Relaxed structures: Mo3S2SeTe3

Hydrostatic pressure was applied to Mo3S2SeTe3. The atoms and the lattice relaxed at each pressure.

Mo3S2SeTe3 (Cm), at 2 GPa, relaxed in r2SCAN+D3(BJ):
{"group": "Cm", "cell": {"a": 13.164, "b": 3.356, "c": 10.565, "beta": 125.41}, "sites": [["Mo", "2a", 0.0003, 0, 0.001], ["Mo", "2a", 0.1575, 0.5, 0.3284], ["Mo", "2a", 0.3262, 0, 0.6721], ["S", "2a", 0.3402, 0, 0.9078], ["S", "2a", 0.497, 0.5, 0.2244], ["Se", "2a", 0.3838, 0.5, 0.5471], ["Te", "2a", 0.0786, 0.5, 0.8719], ["Te", "2a", 0.1309, 0.5, 0.5652], ["Te", "2a", 0.2496, 0, 0.2161]]}

Mo3S2SeTe3 (Cm), at 2 GPa, relaxed in rVV10:
{"group": "Cm", "cell": {"a": 13.263, "b": 3.414, "c": 10.748, "beta": 125.55}, "sites": [["Mo", "2a", 0.0004, 0, 0.0008], ["Mo", "2a", 0.1569, 0.5, 0.3279], ["Mo", "2a", 0.3258, 0, 0.6724], ["S", "2a", 0.339, 0, 0.9065], ["S", "2a", 0.4952, 0.5, 0.2223], ["Se", "2a", 0.3851, 0.5, 0.5487], ["Te", "2a", 0.0812, 0.5, 0.8737], ["Te", "2a", 0.1282, 0.5, 0.5632], ["Te", "2a", 0.2522, 0, 0.2185]]}

Mo3S2SeTe3 (Cm), at 4 GPa, relaxed in r2SCAN+D3(BJ):
{"group": "Cm", "cell": {"a": 12.916, "b": 3.338, "c": 10.378, "beta": 124.53}, "sites": [["Mo", "2a", 0.0002, 0, 0.9987], ["Mo", "2a", 0.1739, 0.5, 0.3276], ["Mo", "2a", 0.3422, 0, 0.6719], ["S", "2a", 0.0037, 0, 0.7723], ["S", "2a", 0.1615, 0.5, 0.0896], ["Se", "2a", 0.115, 0, 0.4553], ["Te", "2a", 0.249, 0.5, 0.7877], ["Te", "2a", 0.3704, 0, 0.4325], ["Te", "2a", 0.4201, 0, 0.1304]]}

Mo3S2SeTe3 (Cm), at 4 GPa, relaxed in rVV10:
{"group": "Cm", "cell": {"a": 13.032, "b": 3.393, "c": 10.565, "beta": 124.78}, "sites": [["Mo", "2a", 0.1571, 0.5, 0.3276], ["Mo", "2a", 0.3257, 0, 0.6726], ["Mo", "2a", 0.5, 0.5, 0.0011], ["S", "2a", 0.3375, 0, 0.9089], ["S", "2a", 0.4945, 0.5, 0.2253], ["Se", "2a", 0.3862, 0.5, 0.5466], ["Te", "2a", 0.0824, 0.5, 0.8716], ["Te", "2a", 0.127, 0.5, 0.5652], ["Te", "2a", 0.2536, 0, 0.2151]]}

Mo3S2SeTe3 (Cm), at 6 GPa, relaxed in r2SCAN+D3(BJ):
{"group": "Cm", "cell": {"a": 12.732, "b": 3.32, "c": 10.229, "beta": 123.85}, "sites": [["Mo", "2a", 0.158, 0.5, 0.3278], ["Mo", "2a", 0.3261, 0, 0.6726], ["Mo", "2a", 0.4993, 0.5, 0.0017], ["S", "2a", 0.3371, 0, 0.9124], ["S", "2a", 0.4958, 0.5, 0.2307], ["Se", "2a", 0.386, 0.5, 0.5426], ["Te", "2a", 0.0809, 0.5, 0.868], ["Te", "2a", 0.1289, 0.5, 0.5693], ["Te", "2a", 0.252, 0, 0.209]]}

Mo3S2SeTe3 (Cm), at 6 GPa, relaxed in rVV10:
{"group": "Cm", "cell": {"a": 12.86, "b": 3.374, "c": 10.431, "beta": 124.29}, "sites": [["Mo", "2a", 0.1573, 0.5, 0.3274], ["Mo", "2a", 0.3256, 0, 0.6728], ["Mo", "2a", 0.4996, 0.5, 0.0014], ["S", "2a", 0.336, 0, 0.9104], ["S", "2a", 0.4938, 0.5, 0.2274], ["Se", "2a", 0.3873, 0.5, 0.5452], ["Te", "2a", 0.0835, 0.5, 0.8704], ["Te", "2a", 0.1261, 0.5, 0.5664], ["Te", "2a", 0.2548, 0, 0.2127]]}
